Computed properties of SrPbCu4O6 (C2/m)

SrPbCu4O6 was derived from SrCu2O3 (Cmmm) by replacing 50% of the Sr by Pb in an ordered pattern.

VASP relaxed the cell in r2SCAN, with PBE PAW potentials (O, Cu, Sr_sv, Pb_d), a 520 eV cutoff, Gaussian smearing of 0.1 eV. A copy was also relaxed with PBEsol (VASP) and the machine-learned potential MACE-MPA-0.

Computing times, on virtual CPUs of a shared AMD EPYC server
Method | k-points | One run
r2SCAN (VASP) | 6×6×5 | not given
r2SCAN (GPAW) | 6×6×5 | 6 min on 8 CPUs
PBEsol (VASP) | 6×6×5 | not given
MVS (VASP) | 6×6×5 | not given
LAK (VASP) | 6×6×5 | not given
HSE06 (VASP) | 3×3×3 | not given
MACE-MPA-0 | n/a | under 1 s on 1 CPU
PBEsol+DMFT (w2dynamics) | 6×6×6 | not given
One run is the wall time to compute the 12-atom cell from scratch, at fixed geometry with those k-points, plus any analysis of its bands, orbitals and charges, which differs between methods. DMFT's k-points and times are for primitive cells, which can have fewer atoms, and one run covers its bands and all the iterations of its loop.

data_SrPbCu4O6
_symmetry_space_group_name_H-M 'C2/m'
_symmetry_Int_Tables_number 12
_cell_length_a 7.849
_cell_length_b 7.125
_cell_length_c 6.105
_cell_angle_alpha 90
_cell_angle_beta 108.78
_cell_angle_gamma 90
loop_
_atom_site_label
_atom_site_fract_x
_atom_site_fract_y
_atom_site_fract_z
O1 0.25 0.25 0
O2 0.0858 0.2567 0.343
Cu1 0.3323 0.2478 0.3293
Pb1 0 0 0
Sr1 0 0.5 0

Sr has 8 O at 2.63 to 2.65 Å; Cu has 4 O at 1.89 to 1.96 Å; Pb has 8 O at 2.65 to 2.70 Å.

Formation energy (eV/atom): r2SCAN gives −1.180, PBEsol gives −1.065, MACE-MPA-0 gives −1.132
Volume per atom (Å³): r2SCAN gives 13.47, PBEsol gives 13.29, MACE-MPA-0 gives 13.89
Bulk modulus (GPa): MACE-MPA-0 gives 82

It has no band gap in r2SCAN. Dynamical mean-field theory (PBEsol+DMFT in w2dynamics; U = 9.4 eV and J = 0.98 eV on Cu d; a static U of 8 eV on O p) describes the paramagnet at 600 K. Such results depend on U and J, and a gap is typically 0.6 eV off. The paramagnet is an insulator, whose states are 64% Cu d just below the gap and 76% just above. It has a gap of about 1.2 eV and unscreened d moments of up to 0.8 μB.

At 0 K, PBEsol finds it unstable, with imaginary vibration at the zone centre (down to 98i cm⁻¹).